Relaxed structures: Y8Ge3TeSe4

One point defect at a time was put into Y8Ge3TeSe4: Ge interstitial; Y interstitial; B interstitial. The perfect cell has 32 atoms. Its lattice was held, and the atoms relaxed.

Y8Ge3TeSe4 (R-3m), relaxed in r2SCAN+rVV10:
{"group": "R-3m", "cell": {"a": 8.301, "c": 20.248}, "sites": [["Ge", "9d", 0, 0.5, 0.5], ["Se", "3a", 0, 0, 0], ["Se", "9e", 0, 0.5, 0], ["Te", "3b", 0, 0, 0.5], ["Y", "6c", 0, 0, 0.2455], ["Y", "18h", 0.0156, 0.5078, 0.7523]]}

A neutral Ge interstitial in Y8Ge3TeSe4 (R-3m), 32-atom cell, relaxed in r2SCAN:
33
Lattice="-4.1646 -7.2133 0 4.1646 -7.2133 0 0 4.8089 13.5655" pbc="T T T"
Se -4.148 -7.21 0.054
Se -0.012 -7.122 0.119
Se 2.008 -3.622 0.119
Se -2.109 -3.578 0.34
Y 0.007 -12.14 1.848
Y -2.196 -8.336 1.845
Y 2.2 -8.343 1.848
Y -0.018 -4.785 1.918
Te -0.005 -9.601 3.444
Ge -2.091 -6.015 3.466
Ge 2.079 -5.996 3.473
Ge 0.01 -2.375 3.466
Y 0.01 0.008 5.038
Y -0.019 -7.093 5.072
Y -1.979 -3.653 5.063
Y 1.98 -3.63 5.072
Se -4.109 -4.749 6.746
Se -2.094 -1.26 6.746
Se -0.008 -4.791 6.78
Se 2.083 -1.189 6.821
Y 2.118 -6.018 8.17
Y -2.002 -5.868 8.519
Y -0.072 -2.525 8.519
Y 0.023 -9.618 8.555
Te 0.163 -0.081 10.125
Ge -0.094 -7.197 10.17
Ge -2.15 -3.554 10.221
Ge 2.033 -3.513 10.17
Ge 1.764 -5.814 10.811
Y -2.14 -1.178 11.902
Y 2.186 -1.249 11.945
Y -0.038 2.463 11.902
Y -0.304 -4.62 12.042

A neutral Ge interstitial in Y8Ge3TeSe4 (R-3m), 32-atom cell, relaxed in PBEsol:
33
Lattice="-4.1117 -7.1217 0 4.1117 -7.1217 0 0 4.7478 13.35" pbc="T T T"
Se -4.099 -7.116 0.065
Se -0.005 -7.036 0.131
Se 1.991 -3.58 0.131
Se -2.097 -3.524 0.308
Y -0.005 -11.974 1.792
Y -2.16 -8.235 1.792
Y 2.155 -8.232 1.792
Y -0.023 -4.721 1.866
Te -0.007 -9.478 3.386
Ge -2.071 -5.935 3.404
Ge 2.046 -5.916 3.417
Ge 0.004 -2.341 3.404
Y -0.025 -7.012 5.007
Y -1.965 -3.6 4.995
Y 1.959 -3.574 5.007
Y 0.004 0.011 4.973
Se -4.06 -4.684 6.626
Se -2.074 -1.244 6.626
Se -0.016 -4.725 6.66
Se 2.051 -1.171 6.719
Y 2.082 -5.937 8.006
Y 0.025 -9.497 8.398
Y -1.99 -5.792 8.356
Y -0.079 -2.483 8.356
Ge -0.089 -7.106 10.014
Ge 2.009 -3.472 10.014
Te 0.148 -0.072 9.969
Ge -2.114 -3.514 10.06
Ge 1.804 -5.776 10.658
Y -2.104 -1.2 11.761
Y 2.148 -1.227 11.789
Y -0.001 2.443 11.761
Y -0.28 -4.573 11.872

A neutral Y interstitial in Y8Ge3TeSe4 (R-3m), 32-atom cell, relaxed in r2SCAN:
33
Lattice="-4.1646 -7.2133 0 4.1646 -7.2133 0 0 4.8089 13.5655" pbc="T T T"
Y -0.388 -12.316 1.691
Y -2.237 -8.326 1.664
Y 2.143 -7.933 1.691
Y 0.46 -5.075 1.688
Y -1.989 -3.66 2.117
Te -0.052 -9.588 3.346
Ge -2.076 -6.031 3.36
Ge 0.02 -2.4 3.36
Ge 2.088 -6.014 3.682
Y 0.046 -0.027 5.019
Y -0.038 -7.112 5.088
Y 1.975 -3.624 5.088
Y -2.027 -3.639 5.276
Se -2.083 -8.415 6.769
Se 2.081 -8.385 6.763
Se 0.019 -4.82 6.766
Se 4.138 -4.823 6.763
Y -1.987 -5.954 8.438
Y -0.002 -2.515 8.438
Y -0.007 -9.614 8.496
Y 1.982 -5.953 8.463
Ge -2.078 -3.609 10.042
Ge -0.02 -7.221 10.069
Ge 2.078 -3.586 10.069
Te 0.015 -0.009 10.075
Y -0.019 -4.798 11.605
Y -2.194 -1.295 11.641
Y 0.025 2.547 11.641
Y 2.183 -1.26 11.734
Se 2.112 -6.028 13.073
Se -2.07 -5.947 13.427
Se -4.132 -2.423 13.414
Se -0.049 -2.447 13.427

A neutral Y interstitial in Y8Ge3TeSe4 (R-3m), 32-atom cell, relaxed in PBEsol:
33
Lattice="-4.1117 -7.1217 0 4.1117 -7.1217 0 0 4.7478 13.35" pbc="T T T"
Y -2.193 -8.229 1.604
Y -0.373 -12.142 1.658
Y 2.105 -7.849 1.658
Y 0.444 -5.004 1.663
Y -1.958 -3.617 2.07
Te -0.053 -9.465 3.298
Ge -2.051 -5.968 3.314
Ge 0.031 -2.362 3.314
Ge 2.069 -5.942 3.629
Y -0.039 -7.036 5.037
Y 1.962 -3.57 5.037
Y 0.053 -0.03 4.979
Y -2.005 -3.59 5.194
Se -2.053 -8.31 6.672
Se 2.053 -8.276 6.657
Se 0.019 -4.759 6.661
Se 4.082 -4.762 6.657
Y -0.006 -9.492 8.337
Y -1.974 -5.886 8.281
Y 1.965 -5.882 8.313
Y -0.001 -2.469 8.281
Ge -0.022 -7.129 9.907
Ge -2.052 -3.563 9.871
Ge 2.051 -3.538 9.907
Te 0.011 -0.007 9.916
Y -0.029 -4.731 11.431
Y -2.159 -1.284 11.467
Y 0.032 2.512 11.467
Y 2.141 -1.236 11.567
Se 2.079 -5.948 12.837
Se -2.047 -5.873 13.206
Se -4.089 -2.387 13.203
Se -0.049 -2.412 13.206

A neutral B interstitial in Y8Ge3TeSe4 (R-3m), 32-atom cell, relaxed in r2SCAN:
33
Lattice="-4.1646 -7.2133 0 4.1646 -7.2133 0 0 4.8089 13.5655" pbc="T T T"
Se -4.134 -7.221 0.014
Se 0.003 -7.13 0.076
Se 2.02 -3.636 0.076
Se -2.117 -3.576 0.287
Y -0.004 -12.152 1.82
Y -2.189 -8.344 1.804
Y 2.202 -8.332 1.82
Y -0.005 -4.796 1.89
Te -0.002 -9.606 3.43
Ge -2.09 -6.022 3.455
Ge 2.079 -5.999 3.476
Ge 0.015 -2.377 3.455
Y 0.006 0.007 5.05
Y -0.016 -7.1 5.079
Y -1.979 -3.656 5.064
Y 1.985 -3.634 5.079
Se -0.001 -4.798 6.793
Se -4.116 -4.745 6.783
Se -2.105 -1.261 6.783
Se 2.082 -1.192 6.851
Y 2.105 -6.014 8.324
Y 0.01 -9.613 8.633
Y -1.997 -5.851 8.562
Y -0.087 -2.543 8.562
Te 0.142 -0.072 10.135
Ge 0.041 -7.054 10.195
Ge 1.974 -3.707 10.195
Ge -2.153 -3.556 10.281
B 1.691 -5.775 10.696
Y 2.223 -1.273 11.882
Y -2.153 -0.995 11.856
Y -0.206 2.377 11.856
Y -0.155 -4.709 12.002

A neutral B interstitial in Y8Ge3TeSe4 (R-3m), 32-atom cell, relaxed in PBEsol:
33
Lattice="-4.1117 -7.1217 0 4.1117 -7.1217 0 0 4.7478 13.35" pbc="T T T"
Se -4.086 -7.127 0.015
Se 0.005 -7.038 0.078
Se 1.994 -3.592 0.078
Se 2.015 -10.649 0.26
Y -0.013 -11.985 1.763
Y -2.154 -8.242 1.753
Y 2.159 -8.225 1.763
Y -0.012 -4.731 1.84
Te -0.004 -9.483 3.373
Ge -2.069 -5.943 3.395
Ge 2.048 -5.92 3.418
Ge 0.009 -2.343 3.395
Y -0.02 -7.018 5.017
Y -1.963 -3.604 5.001
Y 1.964 -3.58 5.017
Y -0.001 0.01 4.989
Se -4.064 -4.678 6.667
Se -0.01 -4.732 6.684
Se -2.084 -1.248 6.667
Se 2.051 -1.174 6.749
Y 2.076 -5.936 8.143
Y -1.987 -5.789 8.407
Y -0.083 -2.491 8.407
Y 0.009 -9.491 8.476
Ge 0.062 -6.968 10.036
Ge 1.963 -3.676 10.036
Te 0.101 -0.048 9.985
Ge -2.114 -3.517 10.125
B 1.716 -5.728 10.535
Y 2.18 -1.248 11.703
Y -2.117 -1.026 11.717
Y -0.161 2.361 11.717
Y -0.141 -4.656 11.839

A neutral B interstitial in Y8Ge3TeSe4 (R-3m), 32-atom cell, relaxed in r2SCAN+rVV10:
33
Lattice="-4.1506 -7.1891 0 4.1506 -7.1891 0 0 4.7927 13.4984" pbc="T T T"
Se -4.12 -7.196 0.014
Se 0.003 -7.104 0.077
Se 2.013 -3.624 0.077
Se -2.112 -3.563 0.281
Y -0.007 -12.109 1.805
Y -2.179 -8.317 1.788
Y 2.19 -8.302 1.805
Y -0.007 -4.778 1.877
Te -0.003 -9.574 3.413
Ge -2.084 -6.002 3.437
Ge 0.014 -2.368 3.437
Ge 2.071 -5.978 3.459
Y -1.974 -3.643 5.042
Y 0.004 0.008 5.03
Y -0.017 -7.079 5.059
Y 1.98 -3.619 5.059
Se -4.102 -4.726 6.747
Se -2.099 -1.258 6.747
Se -0.002 -4.781 6.76
Se 2.073 -1.187 6.819
Y 2.099 -5.994 8.271
Y -1.993 -5.835 8.516
Y -0.085 -2.53 8.516
Y 0.009 -9.58 8.587
Ge 0.045 -7.033 10.145
Ge 1.971 -3.696 10.145
Te 0.134 -0.067 10.086
Ge -2.143 -3.545 10.233
B 1.692 -5.76 10.642
Y 2.211 -1.266 11.825
Y -2.142 -1.003 11.808
Y -0.194 2.372 11.808
Y -0.152 -4.695 11.95
